Crystal record: Nb3Hf2C2N3 (Imm2)

This crystal was derived from Ti3Hf2C2N3 (Imm2; itself made from TiN by substitution) by replacing Ti by Nb.

How was it computed?
The geometry is from r2SCAN (VASP, 520 eV cutoff) under symmetry constraints. Values from PBE (VASP) and the machine-learned potential MACE-MPA-0 follow a separate relaxation.

Computing times, on virtual CPUs of a shared server
Method | k-points | One run
r2SCAN (VASP) | 10×10×10 | not given
r2SCAN (GPAW) | 10×10×10 | 40 min on 8 CPUs
PBE (VASP) | 10×10×10 | not given
LAK (VASP) | 10×10×10 | not given
MACE-MPA-0 | n/a | under 1 s on 1 CPU
One run is the wall time to compute the 10-atom cell from scratch, at fixed geometry with those k-points, plus any analysis of its bands, orbitals and charges, which differs between methods.

A machine-learned potential finds that this structure, once disturbed, distorts and gains at least 10 meV per atom. The density of states is a broadened average over interpolated bands, and can be 20% or more from the value at the Fermi level itself. The formation energy's elemental references include diamond-cubic C.

Where are the atoms?
data_Nb3Hf2C2N3
_symmetry_space_group_name_H-M 'Imm2'
_symmetry_Int_Tables_number 44
_cell_length_a 3.169
_cell_length_b 4.487
_cell_length_c 15.922
_cell_angle_alpha 90
_cell_angle_beta 90
_cell_angle_gamma 90
loop_
_atom_site_label
_atom_site_fract_x
_atom_site_fract_y
_atom_site_fract_z
C1 0.5 0 0.3025
C2 0 0.5 0.2005
N1 0.5 0 0.0984
N2 0 0.5 0.0011
N3 0 0.5 0.4004
Nb1 0 0 0.9958
Nb2 0 0 0.3993
Nb3 0 0 0.8
Hf1 0 0 0.2028
Hf2 0 0 0.5992

What does the calculation predict?
Formation energy (eV/atom): r2SCAN gives −1.265, PBE gives −1.100, MACE-MPA-0 gives −1.109
Volume per atom (Å³): r2SCAN gives 11.32, PBE gives 11.40, MACE-MPA-0 gives 11.44
Bulk modulus (GPa): MACE-MPA-0 gives 290
Density of states at E_F (states/eV per atom): r2SCAN gives 0.40, PBE gives 0.42

It has no band gap in r2SCAN, and the states at the Fermi level are mainly Nb d.

What is known of its stability?
At 0 K, MACE-MPA-0 finds no imaginary vibration in a supercell of 80 atoms.